Crystal record: MgPb4Se4Te (I4mm)

The starting structure is that of PbSe (Fm-3m), with 1/5 of the Pb replaced by Mg and 1/5 of the Se replaced by Te in one ordered arrangement.

Method
The geometry is from r2SCAN (VASP, 450 eV cutoff) under symmetry constraints. Single-point runs followed with the hybrid HSE06 (VASP). Values from PBEsol (VASP) follow a separate relaxation.

Computing times, on virtual CPUs of a shared AMD EPYC server
Method | k-points | One run
r2SCAN (VASP) | 7×7×7 | 2.9 min on 6 CPUs
PBEsol (VASP) | 7×7×7 | 5.6 min on 1 CPU
SCAN (VASP) | 7×7×7 | 24 min on 1 CPU
HLE17 (VASP) | 7×7×7 | 8.1 min on 2 CPUs
HSE06 (VASP) | 8×8×8 | 2 h on 16 CPUs
One run is the wall time to compute the 10-atom cell from scratch, at fixed geometry with those k-points, plus any analysis of its bands, orbitals and charges, which differs between methods. HSE06 (VASP) takes its exact exchange from every second k-point along each axis.

A machine-learned potential finds that this structure, once disturbed, distorts and gains at least 16 meV per atom. Spin-orbit coupling is left out of the properties listed below, though the crystal holds Pb and Te.

Structure
The crystal is tetragonal (I4mm). Its primitive cell in extended XYZ format, in Å:
10
Lattice="0 -4.3883 0 -4.3883 0 0 2.1941 -2.1941 -15.2313" pbc="T T T"
Mg -2.194 -2.194 -15.091
Se -2.194 -2.194 -12.461
Se 0 -4.388 -9.131
Se -2.194 -2.194 -6.162
Se 0 -4.388 -15.211
Te 0 -4.388 -2.745
Pb 0 -4.388 -12.342
Pb -2.194 -2.194 -9.146
Pb 0 -4.388 -6.164
Pb -2.194 -2.194 -2.935

Properties
Property | r2SCAN | HSE06 | PBEsol
Band gap (eV) | 0.72 | 0.88 | 0.30
Formation energy (eV/atom) | −0.728 | n/a | −0.583
Volume per atom (Å³) | 29.33 | n/a | 28.25
Harmonic-mean electron mass (m_e) | 0.282 | n/a | 0.190

In r2SCAN the gap is direct; the valence edge is mainly Te p and Pb s; the conduction edge is mainly Pb p. The tight-binding model GFN1-xTB disagrees on the volume per atom, giving 25.95 Å³.

Stability
At 0 K, the machine-learned potential PET-OMat-S finds it unstable, with imaginary vibration at the zone centre (down to 118i cm⁻¹).